Monoclinic Fe2Pt3Ni4 from first principles

Fe2Pt3Ni4 was built from Co2Pt3Ni4 (C2/m) by replacing Co by Fe.

r2SCAN: meta-GGA DFT, gave the structure
HSE06: hybrid DFT, relaxed for itself
PBEsol: plane-wave DFT, relaxed for itself

Computing times, on virtual CPUs of a shared AMD EPYC server
Method | k-points | One run
r2SCAN | 10×10×6 | 2.2 min on 4 CPUs
PBEsol | 10×10×6 | 93 s on 2 CPUs
HSE12 | 10×10×6 | 3.4 min on 16 CPUs
HSE06 | 10×10×6 | 7.8 min on 16 CPUs
PBEsol+DMFT (w2dynamics) | 10×6×10 | not given
One run is the wall time to compute the 9-atom cell from scratch, at fixed geometry with those k-points, plus any analysis of its bands, orbitals and charges, which differs between methods. DMFT's k-points and times are for primitive cells, which can have fewer atoms, and one run covers its bands and all the iterations of its loop.

r2SCAN tends to overstate a metal's moments. HSE06 tends to make a metal's bands too wide and its moments too large, so a GGA is often nearer to measurement. The density of states is a broadened average over interpolated bands, and can be 20% or more from the value at the Fermi level itself. Bulk Fe2Pt3Ni4 was computed with parallel spins. At its relaxed geometry under PBEsol, the lower of two antiparallel starts ends about 30 meV per magnetic atom higher, and no other order was tried.

data_Fe2Pt3Ni4
_symmetry_space_group_name_H-M 'C2/m'
_symmetry_Int_Tables_number 12
_cell_length_a 11.249
_cell_length_b 3.654
_cell_length_c 5.854
_cell_angle_alpha 90
_cell_angle_beta 109.06
_cell_angle_gamma 90
loop_
_atom_site_label
_atom_site_fract_x
_atom_site_fract_y
_atom_site_fract_z
Fe1 0.6643 0 0.008
Ni1 0.22 0 0.3316
Ni2 0.5593 0 0.3337
Pt1 0 0 0
Pt2 0.1181 0 0.6687

Property | r2SCAN | HSE06 | PBEsol
Formation energy (eV/atom) | −0.196 | −0.365 | −0.129
Spin moment per atom (μB) | 1.17 | 1.29 | 1.04
Volume per atom (Å³) | 12.64 | 13.18 | 12.30
Bulk modulus (GPa) | 215 | n/a | 234
Density of states within 0.4 eV of E_F (states/eV per atom) | 0.75 | 0.35 | 1.05

It has no band gap in r2SCAN, and the states at the Fermi level are mainly Ni d and Fe d. It has none in HSE06 either. The machine-learned potential PET-OMat-S disagrees on the bulk modulus, giving 124 GPa. Dynamical mean-field theory (PBEsol+DMFT in w2dynamics; U = 6.6 eV and J = 0.82 eV on Fe d; U = 8.5 eV and J = 0.93 eV on Ni d) describes the paramagnet at 600 K. Such results depend on U and J. The paramagnet is a bad metal, in which d electrons of Fe scatter too strongly to form quasiparticles, so it has no mass enhancement. It has unscreened d moments of up to 2.7 μB.

At 0 K, PBEsol finds no imaginary vibration at the zone centre.